Relaxed structures: SiS2

In SiS2, every S atom was replaced by O or Se. Each began in the structure of SiS2, and the atoms and the lattice relaxed within its symmetry.

SiS2 (P-3m1), relaxed in vdW-DF-cx (VASP):
{"group": "P-3m1", "cell": {"a": 3.278, "c": 5.805}, "sites": [["S", "2d", "1/3", "2/3", 0.2286], ["Si", "1a", 0, 0, 0]]}

SiO2 (P-3m1), relaxed in vdW-DF-cx (VASP):
{"group": "P-3m1", "cell": {"a": 2.691, "c": 4.625}, "sites": [["O", "2d", "1/3", "2/3", 0.1975], ["Si", "1a", 0, 0, 0]]}

SiO2 (P-3m1), relaxed in vdW-DF3-opt2 (Quantum ESPRESSO):
{"group": "P-3m1", "cell": {"a": 2.696, "c": 4.546}, "sites": [["O", "2d", "1/3", "2/3", 0.2008], ["Si", "1a", 0, 0, 0]]}

SiO2 (P-3m1), relaxed in r2SCAN+rVV10 (our DFT code):
{"group": "P-3m1", "cell": {"a": 2.67, "c": 4.541}, "sites": [["O", "2d", "1/3", "2/3", 0.1988], ["Si", "1a", 0, 0, 0]]}

SiO2 (P-3m1), relaxed in optB88-vdW (CP2K):
{"group": "P-3m1", "cell": {"a": 2.705, "c": 4.383}, "sites": [["O", "2d", "1/3", "2/3", 0.2074], ["Si", "1a", 0, 0, 0]]}

SiSe2 (P-3m1), relaxed in vdW-DF-cx (VASP):
{"group": "P-3m1", "cell": {"a": 3.486, "c": 6.078}, "sites": [["Se", "2d", "1/3", "2/3", 0.2372], ["Si", "1a", 0, 0, 0]]}

SiSe2 (P-3m1), relaxed in vdW-DF3-opt2 (Quantum ESPRESSO):
{"group": "P-3m1", "cell": {"a": 3.5, "c": 6.114}, "sites": [["Se", "2d", "1/3", "2/3", 0.236], ["Si", "1a", 0, 0, 0]]}

SiSe2 (P-3m1), held on the lattice of SiS2, relaxed in vdW-DF-cx (VASP):
{"group": "P-3m1", "cell": {"a": 3.278, "c": 5.803}, "sites": [["Se", "2d", "1/3", "2/3", 0.2539], ["Si", "1a", 0, 0, 0]]}

SiSe2 (P-3m1), held on the lattice of SiS2, relaxed in vdW-DF3-opt2 (Quantum ESPRESSO):
{"group": "P-3m1", "cell": {"a": 3.292, "c": 5.801}, "sites": [["Se", "2d", "1/3", "2/3", 0.2536], ["Si", "1a", 0, 0, 0]]}

SiSe2 (P-3m1), held on the lattice of SiS2, relaxed in r2SCAN+rVV10 (our DFT code):
{"group": "P-3m1", "cell": {"a": 3.281, "c": 5.894}, "sites": [["Se", "2d", "1/3", "2/3", 0.2459], ["Si", "1a", 0, 0, 0]]}

SiSe2 (P-3m1), held on the lattice of SiS2, relaxed in HSE06+D3(BJ) (our DFT code):
{"group": "P-3m1", "cell": {"a": 3.24, "c": 5.664}, "sites": [["Se", "2d", "1/3", "2/3", 0.2538], ["Si", "1a", 0, 0, 0]]}
